Relaxed structures: Sc

In pure Sc, a fraction x of the Sc atoms was replaced by Mg. Every composition used one cell of 4 atoms, and the atoms and the lattice relaxed.

MgSc3 (Imm2), relaxed in PBEsol (VASP):
{"group": "Imm2", "cell": {"a": 3.241, "b": 10.412, "c": 5.506}, "sites": [["Mg", "2b", 0, 0.5, 0.6658], ["Sc", "2a", 0, 0, 0.6777], ["Sc", "4d", 0, 0.2467, 0.3282]]}

MgSc (C2/m), relaxed in PBEsol (VASP):
{"group": "C2/m", "cell": {"a": 11.819, "b": 3.153, "c": 5.595, "beta": 117.83}, "sites": [["Mg", "4i", 0.1277, 0.5, 0.9664], ["Sc", "4i", 0.1245, 0, 0.4577]]}

Mg3Sc (Imm2), relaxed in PBEsol (VASP):
{"group": "Imm2", "cell": {"a": 3.108, "b": 10.452, "c": 5.637}, "sites": [["Mg", "2b", 0, 0.5, 0.6567], ["Mg", "4d", 0, 0.2488, 0.3407], ["Sc", "2a", 0, 0, 0.662]]}

Mg (Cmcm), relaxed in PBEsol (VASP):
{"group": "Cmcm", "cell": {"a": 3.166, "b": 5.507, "c": 5.16}, "sites": [["Mg", "4c", 0, 0.3338, 0.25]]}
